Relaxed structures: NiSi

In NiSi, one Ni atom in 16 was replaced by Li or In. All runs used one cell of 32 atoms, in which the atoms and the lattice relaxed.

NiSi (P213), relaxed in HSEsol:
{"group": "P2_13", "cell": {"a": 4.43}, "sites": [["Ni", "4a", 0.1028, 0.8972, 0.3972], ["Si", "4a", 0.0968, 0.4032, 0.5968]]}

Li substituting for Ni in NiSi (P213), 1 in 16, relaxed in r2SCAN:
{"group": "R3", "cell": {"a": 12.61, "c": 7.82}, "sites": [["Li", "3a", 0, 0, 0.5979], ["Ni", "9b", 0.0005, 0.5001, 0.6033], ["Ni", "9b", 0.0159, 0.6317, 0.1355], ["Ni", "9b", 0.0167, 0.1347, 0.1281], ["Ni", "9b", 0.0362, 0.2132, 0.4666], ["Ni", "9b", 0.1829, 0.4667, 0.4664], ["Si", "3a", 0, 0, 0.901], ["Si", "9b", 0.0493, 0.3515, 0.6992], ["Si", "9b", 0.0525, 0.8509, 0.705], ["Si", "9b", 0.1362, 0.117, 0.3569], ["Si", "9b", 0.1468, 0.7, 0.7023], ["Si", "9b", 0.169, 0.831, 0.237]]}

Li substituting for Ni in NiSi (P213), 1 in 16, relaxed in PBEsol:
{"group": "R3", "cell": {"a": 12.614, "c": 7.823}, "sites": [["Li", "3a", 0, 0, 0.599], ["Ni", "9b", 0.0003, 0.5002, 0.6025], ["Ni", "9b", 0.0161, 0.6319, 0.1351], ["Ni", "9b", 0.0169, 0.1346, 0.1287], ["Ni", "9b", 0.0361, 0.2135, 0.467], ["Ni", "9b", 0.1829, 0.4666, 0.4664], ["Si", "3a", 0, 0, 0.9019], ["Si", "9b", 0.0495, 0.352, 0.699], ["Si", "9b", 0.0522, 0.8512, 0.7042], ["Si", "9b", 0.1359, 0.1164, 0.3579], ["Si", "9b", 0.1466, 0.6997, 0.7016], ["Si", "9b", 0.1688, 0.3376, 0.2372]]}

Li substituting for Ni in NiSi (P213), 1 in 16, relaxed in HSE06:
{"group": "R3", "cell": {"a": 12.617, "c": 7.809}, "sites": [["Li", "3a", 0, 0, 0.5979], ["Ni", "9b", 0.0007, 0.5006, 0.6055], ["Ni", "9b", 0.0141, 0.6308, 0.1352], ["Ni", "9b", 0.0149, 0.1337, 0.1278], ["Ni", "9b", 0.0366, 0.2122, 0.4658], ["Ni", "9b", 0.1812, 0.4664, 0.4652], ["Si", "3a", 0, 0, 0.9011], ["Si", "9b", 0.0492, 0.3518, 0.6991], ["Si", "9b", 0.052, 0.8511, 0.7047], ["Si", "9b", 0.1369, 0.1178, 0.3572], ["Si", "9b", 0.1467, 0.6998, 0.7025], ["Si", "9b", 0.169, 0.3384, 0.2373]]}

Li substituting for Ni in NiSi (P213), 1 in 16, relaxed in HSEsol:
{"group": "R3", "cell": {"a": 12.533, "c": 7.736}, "sites": [["Li", "3a", 0, 0, 0.5984], ["Ni", "9b", 0.0008, 0.5005, 0.6049], ["Ni", "9b", 0.0145, 0.6312, 0.135], ["Ni", "9b", 0.0154, 0.1342, 0.1284], ["Ni", "9b", 0.0363, 0.2125, 0.4657], ["Ni", "9b", 0.1817, 0.4668, 0.4654], ["Si", "3a", 0, 0, 0.9017], ["Si", "9b", 0.0494, 0.3517, 0.699], ["Si", "9b", 0.0519, 0.851, 0.7043], ["Si", "9b", 0.1368, 0.1177, 0.3576], ["Si", "9b", 0.1469, 0.6999, 0.7023], ["Si", "9b", 0.169, 0.3383, 0.2374]]}

In substituting for Ni in NiSi (P213), 1 in 16, relaxed in r2SCAN:
{"group": "R3", "cell": {"a": 12.194, "c": 8.965}, "sites": [["In", "3a", 0, 0, 0.562], ["Ni", "9b", 0.0076, 0.496, 0.5922], ["Ni", "9b", 0.012, 0.1341, 0.1292], ["Ni", "9b", 0.0256, 0.6314, 0.1881], ["Ni", "9b", 0.0383, 0.2238, 0.4045], ["Ni", "9b", 0.182, 0.4631, 0.5168], ["Si", "3a", 0, 0, 0.9281], ["Si", "9b", 0.0112, 0.3932, 0.3466], ["Si", "9b", 0.0352, 0.8431, 0.7405], ["Si", "9b", 0.1327, 0.6934, 0.7218], ["Si", "9b", 0.1524, 0.1335, 0.3287], ["Si", "9b", 0.1621, 0.3469, 0.2015]]}

In substituting for Ni in NiSi (P213), 1 in 16, relaxed in PBEsol:
{"group": "R3", "cell": {"a": 12.233, "c": 8.848}, "sites": [["In", "3a", 0, 0, 0.5616], ["Ni", "9b", 0.0073, 0.4955, 0.5901], ["Ni", "9b", 0.0128, 0.1355, 0.1296], ["Ni", "9b", 0.0235, 0.6316, 0.1824], ["Ni", "9b", 0.0376, 0.2215, 0.4099], ["Ni", "9b", 0.1821, 0.4618, 0.5124], ["Si", "3a", 0, 0, 0.9257], ["Si", "9b", 0.0043, 0.3868, 0.3523], ["Si", "9b", 0.0374, 0.8446, 0.7349], ["Si", "9b", 0.1336, 0.6921, 0.7182], ["Si", "9b", 0.1532, 0.134, 0.33], ["Si", "9b", 0.1644, 0.3497, 0.2112]]}

In substituting for Ni in NiSi (P213), 1 in 16, relaxed in HSE06:
{"group": "R3", "cell": {"a": 12.225, "c": 8.881}, "sites": [["In", "3a", 0, 0, 0.5626], ["Ni", "9b", 0.0076, 0.497, 0.5928], ["Ni", "9b", 0.0123, 0.1344, 0.1302], ["Ni", "9b", 0.0251, 0.6342, 0.185], ["Ni", "9b", 0.0381, 0.2232, 0.4061], ["Ni", "9b", 0.1826, 0.4621, 0.5176], ["Si", "3a", 0, 0, 0.9283], ["Si", "9b", 0.0109, 0.3916, 0.3472], ["Si", "9b", 0.0361, 0.8432, 0.7389], ["Si", "9b", 0.1349, 0.6937, 0.7187], ["Si", "9b", 0.1525, 0.1336, 0.3284], ["Si", "9b", 0.1622, 0.3474, 0.2049]]}

In substituting for Ni in NiSi (P213), 1 in 16, relaxed in HSEsol:
{"group": "R3", "cell": {"a": 12.147, "c": 8.79}, "sites": [["In", "3a", 0, 0, 0.5616], ["Ni", "9b", 0.0075, 0.4964, 0.5925], ["Ni", "9b", 0.0128, 0.1348, 0.1302], ["Ni", "9b", 0.0248, 0.6338, 0.1833], ["Ni", "9b", 0.0377, 0.2227, 0.4071], ["Ni", "9b", 0.1828, 0.4621, 0.5162], ["Si", "3a", 0, 0, 0.9277], ["Si", "9b", 0.0087, 0.39, 0.3489], ["Si", "9b", 0.0369, 0.844, 0.7379], ["Si", "9b", 0.1349, 0.6935, 0.7181], ["Si", "9b", 0.1529, 0.1338, 0.3288], ["Si", "9b", 0.1632, 0.3483, 0.2074]]}
